AgInBi (Imm2)

AgInBi was modelled from AgInSn (Imm2; itself made from In by substitution) by replacing Sn by Bi.

VASP relaxed the cell in PBEsol, with PBE PAW potentials (Ag, In_d, Bi_d), a 500 eV cutoff, Gaussian smearing of 0.1 eV.

Computing times, on virtual CPUs of a shared server
Method | k-points | One run
PBEsol (VASP) | 13×13×13 | 2.5 min on 2 CPUs
SCAN (VASP) | 13×13×13 | 4 min on 4 CPUs
One run is the wall time to compute the 3-atom cell from scratch, at fixed geometry with those k-points, plus any analysis of its bands, orbitals and charges, which differs between methods.

The plasma energy is the unscreened one, from the bands' slopes on the Fermi surface, which was sampled on a fine grid of its own, and not on the k-mesh. It is not the plasmon's energy, which is shifted by transitions between bands. Among metals that have been measured, Drude fits to optical data mostly come within 10% of such values for simple and noble metals. They are up to about 40% lower for transition metals and their compounds, and lower still for strongly correlated ones. The mean over directions is a root mean square. Spin-orbit coupling can matter with Bi: in tests on metals with 5d elements, it lowered the plasma energy by 5% typically and 17% at most. The product ρλ of resistivity and mean free path follows from the Fermi surface alone, which was sampled on a fine grid of its own, and not on the k-mesh. It assumes one mean free path λ for all electrons, and gives neither ρ nor λ by itself. The smaller it is, the less resistivity a thin film's or wire's surfaces add. As a guide to real films it is rough: among metals that have been measured, fits to resistivity against thickness match it for some, and are larger for most, at times tenfold. The mean over directions is a harmonic one. Spin-orbit coupling can matter with Bi: in tests on W and Pt, it raised ρλ by 10 to 25%.

Property | PBEsol
Formation energy (eV/atom) | 0.092
Volume per atom (Å³) | 24.00
Drude plasma energy (mean over directions), in eV | 7.43
Resistivity times mean free path, ρλ (mean over directions), in 10⁻¹⁶ Ω m² | 10.30

It has no band gap in PBEsol. The machine-learned potential MACE-MPA-0 has no result, as it relaxes the parent to another structure.

In PBEsol it is unstable against its elements.

data_AgInBi
_symmetry_space_group_name_H-M 'Imm2'
_symmetry_Int_Tables_number 44
_cell_length_a 3.267
_cell_length_b 4.167
_cell_length_c 10.58
_cell_angle_alpha 90
_cell_angle_beta 90
_cell_angle_gamma 90
loop_
_atom_site_label
_atom_site_fract_x
_atom_site_fract_y
_atom_site_fract_z
Ag1 0 0 0.6571
In1 0 0 0.0183
Bi1 0 0 0.3246